Relaxed structures: Lu2AsBi

Biaxial strain was applied to Lu2AsBi in the (0001) plane. Positive strain is tensile. Indices refer to the conventional cell of the ordered crystal (R-3m). On the cubic axes of the simpler crystal in which As and Bi aren't told apart, (0001) is of the type {111}. The atoms and the rest of the lattice relaxed, so that the only stress is the imposed one.

Lu2AsBi (R-3m), relaxed in r2SCAN+SOC (our DFT code):
{"group": "R-3m", "cell": {"a": 4.16, "c": 20.744}, "sites": [["As", "3b", 0, 0, 0.5], ["Bi", "3a", 0, 0, 0], ["Lu", "6c", 0, 0, 0.2421]]}

Lu2AsBi (R-3m), relaxed in OFR2 (VASP):
{"group": "R-3m", "cell": {"a": 4.13, "c": 20.654}, "sites": [["As", "3b", 0, 0, 0.5], ["Bi", "3a", 0, 0, 0], ["Lu", "6c", 0, 0, 0.2421]]}

Lu2AsBi (R-3m), relaxed in HISS (our DFT code):
{"group": "R-3m", "cell": {"a": 4.186, "c": 20.796}, "sites": [["As", "3b", 0, 0, 0.5], ["Bi", "3a", 0, 0, 0], ["Lu", "6c", 0, 0, 0.2428]]}

Lu2AsBi (R-3m), -1.2% biaxial strain in the (0001) plane, relaxed in r2SCAN (our DFT code):
{"group": "R-3m", "cell": {"a": 4.119, "c": 20.995}, "sites": [["As", "3b", 0, 0, 0.5], ["Bi", "3a", 0, 0, 0], ["Lu", "6c", 0, 0, 0.2421]]}

Lu2AsBi (R-3m), -1.2% biaxial strain in the (0001) plane, relaxed in PBEsol (our DFT code):
{"group": "R-3m", "cell": {"a": 4.064, "c": 20.882}, "sites": [["As", "3b", 0, 0, 0.5], ["Bi", "3a", 0, 0, 0], ["Lu", "6c", 0, 0, 0.2413]]}

Lu2AsBi (R-3m), -1.2% biaxial strain in the (0001) plane, relaxed in r2SCAN+SOC (our DFT code):
{"group": "R-3m", "cell": {"a": 4.11, "c": 20.945}, "sites": [["As", "3b", 0, 0, 0.5], ["Bi", "3a", 0, 0, 0], ["Lu", "6c", 0, 0, 0.2419]]}

Lu2AsBi (R-3m), -1.2% biaxial strain in the (0001) plane, relaxed in OFR2 (VASP):
{"group": "R-3m", "cell": {"a": 4.08, "c": 20.863}, "sites": [["As", "3b", 0, 0, 0.5], ["Bi", "3a", 0, 0, 0], ["Lu", "6c", 0, 0, 0.2419]]}

Lu2AsBi (R-3m), -1.2% biaxial strain in the (0001) plane, relaxed in HISS (our DFT code):
{"group": "R-3m", "cell": {"a": 4.135, "c": 20.987}, "sites": [["As", "3b", 0, 0, 0.5], ["Bi", "3a", 0, 0, 0], ["Lu", "6c", 0, 0, 0.2425]]}

Lu2AsBi (R-3m), -1.2% biaxial strain in the (0001) plane, relaxed in HSE06 (our DFT code):
{"group": "R-3m", "cell": {"a": 4.134, "c": 21.063}, "sites": [["As", "3b", 0, 0, 0.5], ["Bi", "3a", 0, 0, 0], ["Lu", "6c", 0, 0, 0.2423]]}

Lu2AsBi (R-3m), +1.2% biaxial strain in the (0001) plane, relaxed in r2SCAN (our DFT code):
{"group": "R-3m", "cell": {"a": 4.219, "c": 20.611}, "sites": [["As", "3b", 0, 0, 0.5], ["Bi", "3a", 0, 0, 0], ["Lu", "6c", 0, 0, 0.2423]]}

Lu2AsBi (R-3m), +1.2% biaxial strain in the (0001) plane, relaxed in PBEsol (our DFT code):
{"group": "R-3m", "cell": {"a": 4.163, "c": 20.402}, "sites": [["As", "3b", 0, 0, 0.5], ["Bi", "3a", 0, 0, 0], ["Lu", "6c", 0, 0, 0.2416]]}

Lu2AsBi (R-3m), +1.2% biaxial strain in the (0001) plane, relaxed in r2SCAN+SOC (our DFT code):
{"group": "R-3m", "cell": {"a": 4.21, "c": 20.548}, "sites": [["As", "3b", 0, 0, 0.5], ["Bi", "3a", 0, 0, 0], ["Lu", "6c", 0, 0, 0.2422]]}

Lu2AsBi (R-3m), +1.2% biaxial strain in the (0001) plane, relaxed in OFR2 (VASP):
{"group": "R-3m", "cell": {"a": 4.18, "c": 20.421}, "sites": [["As", "3b", 0, 0, 0.5], ["Bi", "3a", 0, 0, 0], ["Lu", "6c", 0, 0, 0.2422]]}

Lu2AsBi (R-3m), +1.2% biaxial strain in the (0001) plane, relaxed in HISS (our DFT code):
{"group": "R-3m", "cell": {"a": 4.236, "c": 20.62}, "sites": [["As", "3b", 0, 0, 0.5], ["Bi", "3a", 0, 0, 0], ["Lu", "6c", 0, 0, 0.2429]]}

Lu2AsBi (R-3m), +1.2% biaxial strain in the (0001) plane, relaxed in HSE06 (our DFT code):
{"group": "R-3m", "cell": {"a": 4.234, "c": 20.675}, "sites": [["As", "3b", 0, 0, 0.5], ["Bi", "3a", 0, 0, 0], ["Lu", "6c", 0, 0, 0.2426]]}

Lu2AsBi (R-3m), +2.4% biaxial strain in the (0001) plane, relaxed in r2SCAN (our DFT code):
{"group": "R-3m", "cell": {"a": 4.269, "c": 20.414}, "sites": [["As", "3b", 0, 0, 0.5], ["Bi", "3a", 0, 0, 0], ["Lu", "6c", 0, 0, 0.2425]]}

Lu2AsBi (R-3m), +2.4% biaxial strain in the (0001) plane, relaxed in PBEsol (our DFT code):
{"group": "R-3m", "cell": {"a": 4.212, "c": 20.174}, "sites": [["As", "3b", 0, 0, 0.5], ["Bi", "3a", 0, 0, 0], ["Lu", "6c", 0, 0, 0.2417]]}

Lu2AsBi (R-3m), +2.4% biaxial strain in the (0001) plane, relaxed in r2SCAN+SOC (our DFT code):
{"group": "R-3m", "cell": {"a": 4.26, "c": 20.353}, "sites": [["As", "3b", 0, 0, 0.5], ["Bi", "3a", 0, 0, 0], ["Lu", "6c", 0, 0, 0.2423]]}

Lu2AsBi (R-3m), +2.4% biaxial strain in the (0001) plane, relaxed in OFR2 (VASP):
{"group": "R-3m", "cell": {"a": 4.229, "c": 20.181}, "sites": [["As", "3b", 0, 0, 0.5], ["Bi", "3a", 0, 0, 0], ["Lu", "6c", 0, 0, 0.2423]]}

Lu2AsBi (R-3m), +2.4% biaxial strain in the (0001) plane, relaxed in HISS (our DFT code):
{"group": "R-3m", "cell": {"a": 4.286, "c": 20.448}, "sites": [["As", "3b", 0, 0, 0.5], ["Bi", "3a", 0, 0, 0], ["Lu", "6c", 0, 0, 0.243]]}

Lu2AsBi (R-3m), +2.4% biaxial strain in the (0001) plane, relaxed in HSE06 (our DFT code):
{"group": "R-3m", "cell": {"a": 4.285, "c": 20.483}, "sites": [["As", "3b", 0, 0, 0.5], ["Bi", "3a", 0, 0, 0], ["Lu", "6c", 0, 0, 0.2428]]}

Lu2AsBi (R-3m), +2.4% biaxial strain in the (0001) plane, other dimensions held, relaxed in r2SCAN (our DFT code):
{"group": "R-3m", "cell": {"a": 4.269, "c": 20.802}, "sites": [["As", "3b", 0, 0, 0.5], ["Bi", "3a", 0, 0, 0], ["Lu", "6c", 0, 0, 0.2424]]}

Lu2AsBi (R-3m), +2.4% biaxial strain in the (0001) plane, other dimensions held, relaxed in PBEsol (our DFT code):
{"group": "R-3m", "cell": {"a": 4.212, "c": 20.637}, "sites": [["As", "3b", 0, 0, 0.5], ["Bi", "3a", 0, 0, 0], ["Lu", "6c", 0, 0, 0.2417]]}

Lu2AsBi (R-3m), +2.4% biaxial strain in the (0001) plane, other dimensions held, relaxed in r2SCAN+SOC (our DFT code):
{"group": "R-3m", "cell": {"a": 4.26, "c": 20.744}, "sites": [["As", "3b", 0, 0, 0.5], ["Bi", "3a", 0, 0, 0], ["Lu", "6c", 0, 0, 0.2423]]}

Lu2AsBi (R-3m), +2.4% biaxial strain in the (0001) plane, other dimensions held, relaxed in OFR2 (VASP):
{"group": "R-3m", "cell": {"a": 4.229, "c": 20.653}, "sites": [["As", "3b", 0, 0, 0.5], ["Bi", "3a", 0, 0, 0], ["Lu", "6c", 0, 0, 0.2423]]}

Lu2AsBi (R-3m), +2.4% biaxial strain in the (0001) plane, other dimensions held, relaxed in HISS (our DFT code):
{"group": "R-3m", "cell": {"a": 4.286, "c": 20.8}, "sites": [["As", "3b", 0, 0, 0.5], ["Bi", "3a", 0, 0, 0], ["Lu", "6c", 0, 0, 0.2431]]}

Lu2AsBi (R-3m), +2.4% biaxial strain in the (0001) plane, other dimensions held, relaxed in HSE06 (our DFT code):
{"group": "R-3m", "cell": {"a": 4.285, "c": 20.865}, "sites": [["As", "3b", 0, 0, 0.5], ["Bi", "3a", 0, 0, 0], ["Lu", "6c", 0, 0, 0.2428]]}
